Relaxed structures: Li5Cl4Br

One point defect at a time was put into Li5Cl4Br: Li vacancy (site 3 of 3); Cl interstitial. The perfect cell has 30 atoms. Its lattice was held, and the atoms relaxed.

Li5Cl4Br (Immm), relaxed in PBEsol (GPAW):
{"group": "Immm", "cell": {"a": 3.638, "b": 5.156, "c": 18.203}, "sites": [["Br", "2b", 0, 0.5, 0.5], ["Cl", "4j", 0, 0.5, 0.1021], ["Cl", "4j", 0, 0.5, 0.2978], ["Li", "2c", 0, 0, 0.5], ["Li", "4i", 0, 0, 0.1072], ["Li", "4i", 0, 0, 0.3014]]}

A neutral Li vacancy (site 3 of 3) in Li5Cl4Br (Immm), 30-atom cell, relaxed in PBEsol (GPAW):
{"group": "C2/m", "cell": {"a": 6.31, "b": 18.203, "c": 8.918, "beta": 90.12}, "sites": [["Br", "2d", 0, 0.5, 0.5], ["Br", "4i", 0.1777, 0, 0.1611], ["Cl", "4h", 0, 0.1, 0.5], ["Cl", "4h", 0, 0.2968, 0.5], ["Cl", "8j", 0.171, 0.2026, 0.1663], ["Cl", "8j", 0.177, 0.3955, 0.1727], ["Li", "4g", 0, 0.1112, 0], ["Li", "4g", 0, 0.3059, 0], ["Li", "4i", 0.1673, 0, 0.6795], ["Li", "8j", 0.1589, 0.389, 0.6721], ["Li", "8j", 0.1635, 0.198, 0.6668]]}

A neutral Cl interstitial in Li5Cl4Br (Immm), 30-atom cell, spin-polarized, relaxed in PBEsol (GPAW):
31
Lattice="0 -3.6379 5.1561 0 7.2758 5.1561 -9.1015 1.8189 -2.5781" pbc="T T T"
Cl -8.183 1.95 -0.699
Cl -3.447 1.774 -0.036
Cl -6.313 1.581 0.804
Cl -2.102 0.039 2.535
Li -3.797 1.771 2.513
Li -0.261 2.031 2.52
Cl -1.961 3.657 2.498
Li -3.676 -1.821 2.644
Li -7.216 5.452 2.567
Li -3.643 5.484 2.568
Cl -5.383 3.787 2.746
Li -7.226 1.708 2.903
Cl -5.452 -0.198 2.987
Br -0.072 -1.69 4.884
Li -5.365 7.051 4.904
Li -1.995 0.044 5.038
Br -0.144 5.344 4.951
Br -0.001 1.785 5.082
Li -2.015 3.593 5.082
Cl -7.31 5.488 5.069
Cl -7.29 1.804 5.228
Cl -3.712 1.85 5.171
Li -5.508 3.651 5.176
Cl -3.687 5.451 5.185
Li -1.895 7.265 5.17
Li -5.369 0.055 5.349
Li -0.275 5.391 7.541
Li -7.19 5.531 7.473
Li -0.111 1.839 7.613
Cl -1.928 3.609 7.648
Cl -5.506 3.657 7.686
